Relaxed structures: AuScSe2

In AuScSe2, every Sc atom was replaced by Ga or In. Each began in the structure of AuScSe2, and the atoms and the lattice relaxed within its symmetry.

AuScSe2 (P3m1), relaxed in PBE+D3(BJ) (VASP):
{"group": "P3m1", "cell": {"a": 4.284, "c": 6.148}, "sites": [["Au", "1c", "2/3", "1/3", 0.8279], ["Sc", "1a", 0, 0, 0.5532], ["Se", "1a", 0, 0, 0.9717], ["Se", "1c", "2/3", "1/3", 0.3972]]}

AuGaSe2 (P3m1), unstable to distortion according to a learned potential, relaxed in PBE+D3(BJ) (VASP):
{"group": "P3m1", "cell": {"a": 4.062, "c": 6.495}, "sites": [["Au", "1c", "2/3", "1/3", 0.8109], ["Ga", "1a", 0, 0, 0.575], ["Se", "1a", 0, 0, 0.9779], ["Se", "1c", "2/3", "1/3", 0.3862]]}

AuInSe2 (P3m1), unstable to distortion according to a learned potential, relaxed in PBE+D3(BJ) (VASP):
{"group": "P3m1", "cell": {"a": 4.322, "c": 6.917}, "sites": [["Au", "1c", "2/3", "1/3", 0.9486], ["In", "1a", 0, 0, 0.5268], ["Se", "1a", 0, 0, 0.9042], ["Se", "1c", "2/3", "1/3", 0.3704]]}

AuGaSe2 (P3m1), held on the lattice of AuScSe2, relaxed in PBE+D3(BJ) (VASP):
{"group": "P3m1", "cell": {"a": 4.284, "c": 6.145}, "sites": [["Au", "1c", "2/3", "1/3", 0.9517], ["Ga", "1a", 0, 0, 0.5108], ["Se", "1a", 0, 0, 0.901], ["Se", "1c", "2/3", "1/3", 0.3866]]}
